Crystal record: Tl2InVF6 (Fm-3m)

This crystal was built from Tl2InGaF6 (Fm-3m) by replacing Ga by V.

The geometry is from PBEsol (GPAW, 600 eV cutoff) under symmetry constraints. Values from the machine-learned potential PET-OMat-S follow a separate relaxation.

Computing times, on virtual CPUs of a shared server
Method | k-points | One run
PBEsol (GPAW) | 6×6×6 | 2.8 min on 2 CPUs
PET-OMat-S | n/a | under 1 s on 1 CPU
One run is the wall time to compute the 10-atom cell from scratch, at fixed geometry with those k-points, plus any analysis of its bands, orbitals and charges, which differs between methods.

A machine-learned potential finds that this structure, once disturbed, distorts and gains at least 22 meV per atom. The density of states is a broadened average over interpolated bands, and can be 20% or more from the value at the Fermi level itself. PBEsol often misses the gap of magnetic compounds like this one. The spins were started parallel, and another order may lie lower.

The crystal is cubic (Fm-3m). Its primitive cell in extended XYZ format, in Å:
10
Lattice="0 4.4481 4.4481 4.4481 0 4.4481 4.4481 4.4481 0" pbc="T T T"
F 6.386 4.448 4.448
F 4.448 2.51 4.448
F 4.448 6.386 4.448
F 4.448 4.448 6.386
F 4.448 4.448 2.51
F 2.51 4.448 4.448
V 4.448 4.448 4.448
In 0 0 0
Tl 2.224 2.224 2.224
Tl 6.672 6.672 6.672

Property | Method and value
Formation energy (eV/atom) | PBEsol gives −2.094
Spin moment per atom (μB) | PBEsol gives 0.20
Volume per atom (Å³) | PBEsol gives 17.60, PET-OMat-S gives 19.10
Density of states at E_F (states/eV per atom) | PBEsol gives 0.74

It has no band gap in PBEsol, and the states at the Fermi level are mainly V d.

At 0 K, PET-OMat-S finds it unstable against strain.